Relaxed structures: Nb3Pd

In Nb3Pd, a fraction x of the Nb atoms was replaced by Hf. Every composition used one cell of 8 atoms with 6 of these sites, and the atoms and the lattice relaxed.

Nb3Pd (Cmmm), relaxed in HSE12:
{"group": "Cmmm", "cell": {"a": 3.402, "b": 4.383, "c": 9.063}, "sites": [["Nb", "2a", 0, 0, 0], ["Nb", "4l", 0, 0.5, 0.2592], ["Pd", "2d", 0, 0, 0.5]]}

Nb3Pd (Cmmm), relaxed in HSE06:
{"group": "Cmmm", "cell": {"a": 3.404, "b": 4.392, "c": 9.054}, "sites": [["Nb", "2a", 0, 0, 0], ["Nb", "4l", 0, 0.5, 0.2591], ["Pd", "2d", 0, 0, 0.5]]}

HfNb5Pd2 (Immm), relaxed in PBEsol:
{"group": "Immm", "cell": {"a": 3.493, "b": 4.369, "c": 17.911}, "sites": [["Hf", "2a", 0, 0, 0], ["Nb", "2c", 0, 0, 0.5], ["Nb", "4j", 0, 0.5, 0.1299], ["Nb", "4j", 0, 0.5, 0.3655], ["Pd", "4i", 0, 0, 0.2507]]}

HfNb5Pd2 (Immm), relaxed in HSE12:
{"group": "Immm", "cell": {"a": 3.562, "b": 4.401, "c": 17.798}, "sites": [["Hf", "2a", 0, 0, 0], ["Nb", "2c", 0, 0, 0.5], ["Nb", "4j", 0, 0.5, 0.1286], ["Nb", "4j", 0, 0.5, 0.3646], ["Pd", "4i", 0, 0, 0.2514]]}

Hf3Nb3Pd2 (Immm), relaxed in PBEsol:
{"group": "Immm", "cell": {"a": 4.606, "b": 4.688, "c": 13.383}, "sites": [["Hf", "2a", 0, 0, 0], ["Hf", "4j", 0, 0.5, 0.3637], ["Nb", "2c", 0, 0, 0.5], ["Nb", "4j", 0, 0.5, 0.1198], ["Pd", "4i", 0, 0, 0.2506]]}

Hf3Nb3Pd2 (Immm), relaxed in r2SCAN+SOC:
{"group": "Immm", "cell": {"a": 4.589, "b": 4.692, "c": 13.787}, "sites": [["Hf", "2a", 0, 0, 0], ["Hf", "4j", 0, 0.5, 0.3628], ["Nb", "2c", 0, 0, 0.5], ["Nb", "4j", 0, 0.5, 0.1209], ["Pd", "4i", 0, 0, 0.2507]]}

Hf5NbPd2 (I4/mmm), relaxed in PBEsol:
{"group": "I4/mmm", "cell": {"a": 4.589, "c": 14.348}, "sites": [["Hf", "2b", 0, 0, 0.5], ["Hf", "8g", 0, 0.5, 0.1318], ["Nb", "2a", 0, 0, 0], ["Pd", "4e", 0, 0, 0.2509]]}

Hf5NbPd2 (I4/mmm), relaxed in HSE12 (doubtful: it relaxed to a cell whose proportions differ from the given one's by over 8%):
{"group": "I4/mmm", "cell": {"a": 4.462, "c": 15.925}, "sites": [["Hf", "2b", 0, 0, 0.5], ["Hf", "8g", 0, 0.5, 0.1342], ["Nb", "2a", 0, 0, 0], ["Pd", "4e", 0, 0, 0.2576]]}

Hf3Pd (P4/mmm), relaxed in r2SCAN+SOC:
{"group": "P4/mmm", "cell": {"a": 3.239, "c": 7.576}, "sites": [["Hf", "1a", 0, 0, 0], ["Hf", "2h", 0.5, 0.5, 0.2725], ["Pd", "1b", 0, 0, 0.5]]}

Hf3Pd (P4/mmm), relaxed in HSE12:
{"group": "P4/mmm", "cell": {"a": 3.216, "c": 7.852}, "sites": [["Hf", "1a", 0, 0, 0], ["Hf", "2h", 0.5, 0.5, 0.2728], ["Pd", "1b", 0, 0, 0.5]]}
